Relaxed structures: MgAl4ZrN6

In MgAl4ZrN6, every Zr atom was replaced by Ge, Sn or Hf. Each began in the structure of MgAl4ZrN6, and the atoms and the lattice relaxed within its symmetry.

MgAl4GeN6 (Cm), held on the lattice of MgAl4ZrN6, relaxed in PBEsol (VASP):
{"group": "Cm", "cell": {"a": 5.632, "b": 9.784, "c": 5.004, "beta": 90.07}, "sites": [["Al", "4b", 0.1661, 0.1683, 0.4966], ["Al", "4b", 0.3342, 0.3317, 0.9803], ["Ge", "2a", 0.1698, 0.5, 0.4964], ["Mg", "2a", 0.3295, 0, 0.9738], ["N", "2a", 0.1953, 0.5, 0.8672], ["N", "2a", 0.3393, 0, 0.4047], ["N", "4b", 0.1521, 0.1811, 0.8701], ["N", "4b", 0.3306, 0.3368, 0.37]]}
